Relaxed structures: CaAg6Ga4

In CaAg6Ga4, one Ag atom in 18 (10-fold site) was replaced by Pt, Au or Pb. All runs used one cell of 33 atoms, in which the atoms and the lattice relaxed.

CaAg6Ga4 (P-6m2), relaxed in PBEsol:
{"group": "P-6m2", "cell": {"a": 7.37, "c": 4.25}, "sites": [["Ag", "3j", 0.0735, 0.5367, 0], ["Ag", "3k", 0.4066, 0.2033, 0.5], ["Ca", "1a", 0, 0, 0], ["Ga", "1e", "2/3", "1/3", 0], ["Ga", "3k", 0.1988, 0.3976, 0.5]]}

Pt substituting for Ag (10-fold site) in CaAg6Ga4 (P-6m2), 1 in 18, relaxed in r2SCAN:
33
Lattice="3.7476 6.4911 -4.2677 3.6335 -6.4344 -4.2821 -7.3891 -0.0705 -4.2821" pbc="T T T"
Ag -1.533 -3.478 -8.576
Ca 0 -0.012 -8.555
Ag 3.694 0.473 -8.559
Ag -2.219 2.931 -8.569
Ag 1.427 -3.454 -8.55
Ag -3.659 0.438 -8.54
Ca -3.609 6.365 -8.547
Ag 2.206 -1.311 -6.488
Ag 0.041 2.651 -6.478
Ag 1.485 5.151 -6.468
Ga -1.524 -5.169 -6.42
Ga 1.457 -5.181 -6.421
Ag -3.756 -3.895 -6.412
Ag 3.66 -3.81 -6.359
Ga -0.044 -2.605 -6.421
Pt -5.176 -1.351 -6.421
Ag -2.263 -1.309 -6.43
Ga -5.22 1.116 -6.407
Ga -2.161 1.292 -6.412
Ga 2.244 1.288 -6.415
Ga 5.179 1.277 -6.415
Ga -3.638 3.829 -6.412
Ga 3.802 4.015 -6.42
Ag 5.103 -1.309 -6.349
Ag -1.406 5.161 -6.339
Ga -3.83 -2.097 -4.35
Ag 1.383 -3.53 -4.28
Ag -1.513 -3.443 -4.265
Ca 0.062 -0.005 -4.28
Ag -3.643 0.493 -4.279
Ag 2.315 2.988 -4.273
Ga 0.086 4.274 -4.273
Ga 3.532 -2.073 -4.209

Pt substituting for Ag (10-fold site) in CaAg6Ga4 (P-6m2), 1 in 18, relaxed in PBEsol:
33
Lattice="3.7141 6.433 -4.2006 3.6378 -6.396 -4.2115 -7.3579 -0.0476 -4.2115" pbc="T T T"
Ag -1.503 -3.448 -8.432
Ag 1.426 -3.436 -8.411
Ca 0 -0.01 -8.416
Ag -3.655 0.449 -8.404
Ag 3.681 0.469 -8.421
Ag -2.225 2.927 -8.428
Ca -3.612 6.336 -8.412
Ag 2.213 -1.303 -6.372
Ag 0.029 2.628 -6.362
Ag 1.462 5.107 -6.358
Ga 1.487 -5.156 -6.315
Ga -1.526 -5.142 -6.313
Ag -3.722 -3.849 -6.31
Ag 3.658 -3.786 -6.262
Ga -0.032 -2.554 -6.318
Pt -5.142 -1.329 -6.315
Ag -2.25 -1.3 -6.321
Ag 5.088 -1.306 -6.258
Ga -5.213 1.136 -6.305
Ga -2.142 1.271 -6.308
Ga 2.206 1.271 -6.314
Ga 5.178 1.253 -6.312
Ga -3.644 3.836 -6.306
Ga 3.759 3.98 -6.315
Ag -1.411 5.117 -6.248
Ga -3.786 -2.091 -4.266
Ag 1.388 -3.486 -4.209
Ag -1.487 -3.422 -4.199
Ga 3.553 -2.076 -4.154
Ca 0.056 -0.006 -4.208
Ag -3.647 0.49 -4.21
Ag 2.291 2.964 -4.204
Ga 0.068 4.247 -4.204

Au substituting for Ag (10-fold site) in CaAg6Ga4 (P-6m2), 1 in 18, relaxed in r2SCAN:
33
Lattice="3.7534 6.5011 -4.2895 3.5984 -6.4352 -4.3263 -7.3722 -0.1013 -4.3263" pbc="T T T"
Ag -1.511 -3.502 -8.65
Ca -0.018 -0.021 -8.628
Ag -3.634 0.402 -8.64
Ag 3.683 0.474 -8.623
Ag -2.192 2.899 -8.616
Ag 2.25 3.012 -8.607
Ga -1.539 -5.187 -6.482
Ga 1.424 -5.188 -6.483
Ag -3.767 -3.885 -6.474
Ag 3.635 -3.808 -6.456
Ga -0.058 -2.622 -6.485
Au -5.239 -1.341 -6.483
Ag -2.3 -1.343 -6.493
Ag 2.178 -1.318 -6.507
Ga -5.117 1.201 -6.467
Ga -2.196 1.257 -6.453
Ga 2.216 1.271 -6.458
Ga 5.158 1.327 -6.477
Ag 0.013 2.628 -6.482
Ga -3.618 3.833 -6.471
Ga 3.746 3.886 -6.462
Ag 1.489 5.144 -6.474
Ag 5.075 -1.271 -6.448
Ag -1.395 5.161 -6.422
Ag 1.39 -3.533 -4.351
Ga -3.778 -2.156 -4.345
Ga 3.57 -2.098 -4.296
Ca -7.343 -0.126 -4.339
Ca 0.029 -0.025 -4.301
Ag -3.625 0.45 -4.29
Ag -2.195 2.961 -4.306
Ag 2.309 2.993 -4.302
Ga 0.062 4.291 -4.302

Au substituting for Ag (10-fold site) in CaAg6Ga4 (P-6m2), 1 in 18, relaxed in PBEsol:
33
Lattice="3.7294 6.4596 -4.2204 3.5916 -6.4005 -4.252 -7.3388 -0.0898 -4.252" pbc="T T T"
Ag -1.489 -3.479 -8.499
Ca -0.015 -0.019 -8.483
Ag -3.627 0.411 -8.494
Ag 3.671 0.475 -8.48
Ag -2.193 2.895 -8.472
Ag 2.245 2.988 -8.467
Ga -1.548 -5.171 -6.37
Ga 1.449 -5.17 -6.373
Ag -3.741 -3.853 -6.366
Ga -0.049 -2.574 -6.376
Au -5.199 -1.332 -6.373
Ag -2.287 -1.334 -6.38
Ag 2.18 -1.306 -6.394
Ga -5.119 1.199 -6.357
Ga 2.184 1.26 -6.352
Ga 5.159 1.305 -6.367
Ag 0.008 2.616 -6.369
Ga -3.614 3.838 -6.362
Ga 3.718 3.883 -6.357
Ag 1.472 5.114 -6.366
Ag 3.622 -3.783 -6.348
Ag 5.054 -1.266 -6.345
Ga -2.166 1.239 -6.347
Ag -1.394 5.124 -6.32
Ag 1.388 -3.502 -4.276
Ga -3.746 -2.149 -4.264
Ca -7.313 -0.112 -4.263
Ga 3.574 -2.092 -4.229
Ca 0.026 -0.021 -4.231
Ag -3.618 0.449 -4.218
Ag -2.191 2.943 -4.234
Ag 2.291 2.977 -4.231
Ga 0.054 4.269 -4.231

Pb substituting for Ag (10-fold site) in CaAg6Ga4 (P-6m2), 1 in 18, relaxed in r2SCAN:
33
Lattice="3.7818 6.5502 -4.3303 3.6767 -6.4885 -4.3284 -7.4576 -0.0601 -4.3284" pbc="T T T"
Ga -3.593 -2.161 -8.728
Ga 3.537 -2.041 -8.658
Ca -0.005 0.004 -8.658
Ag -1.396 -3.52 -8.555
Ca 7.412 0.115 -8.628
Ag 3.789 0.553 -8.622
Ag -2.321 2.982 -8.565
Ga 0.077 4.194 -8.588
Ag -3.634 -3.92 -6.581
Ag 5.121 -1.143 -6.616
Ag -1.464 5.153 -6.607
Ga -1.461 -5.325 -6.486
Ga 1.494 -5.228 -6.493
Ag 3.705 -3.813 -6.544
Ga 0.101 -2.62 -6.5
Pb -5.278 -1.318 -6.493
Ga -2.268 1.153 -6.527
Ga 2.098 1.31 -6.534
Ga 5.327 1.45 -6.46
Ga -5.034 1.558 -6.479
Ga 3.593 3.643 -6.509
Ga -3.761 4.019 -6.454
Ag -2.203 -1.441 -6.404
Ag 2.264 -1.246 -6.381
Ag -0.125 2.627 -6.372
Ag 1.479 5.188 -6.443
Ag -1.43 -3.579 -4.431
Ag 1.545 -3.526 -4.373
Ca -0.069 0.014 -4.36
Ag 3.716 0.582 -4.423
Ag -2.26 2.933 -4.365
Ag -3.631 0.366 -4.284
Ag 2.152 3.125 -4.33

Pb substituting for Ag (10-fold site) in CaAg6Ga4 (P-6m2), 1 in 18, relaxed in PBEsol:
33
Lattice="3.7539 6.5019 -4.2681 3.6474 -6.4436 -4.2727 -7.404 -0.0631 -4.2727" pbc="T T T"
Ga -3.562 -2.164 -8.622
Ga 3.509 -2.03 -8.542
Ca -0.004 -0.002 -8.542
Ca 7.352 0.116 -8.51
Ag 3.764 0.546 -8.511
Ag -2.299 2.957 -8.463
Ga 0.09 4.16 -8.463
Ag -1.384 -3.507 -8.433
Ag -3.635 -3.882 -6.484
Ag 3.665 -3.787 -6.466
Ag 5.089 -1.161 -6.533
Ag -1.448 5.111 -6.522
Ga -1.487 -5.299 -6.401
Ga 1.491 -5.2 -6.408
Ga 0.088 -2.572 -6.415
Pb -5.248 -1.309 -6.408
Ga -2.23 1.154 -6.44
Ga 2.091 1.289 -6.447
Ga 5.286 1.41 -6.372
Ga -5.026 1.527 -6.385
Ga 3.565 3.646 -6.427
Ga -3.722 3.982 -6.365
Ag -2.213 -1.419 -6.332
Ag 2.25 -1.245 -6.29
Ag -0.101 2.611 -6.279
Ag 1.461 5.156 -6.346
Ag -1.412 -3.556 -4.383
Ag 1.523 -3.497 -4.314
Ca -0.076 0.012 -4.302
Ag 3.69 0.569 -4.349
Ag -2.242 2.904 -4.301
Ag 2.149 3.093 -4.27
Ag -3.615 0.365 -4.23
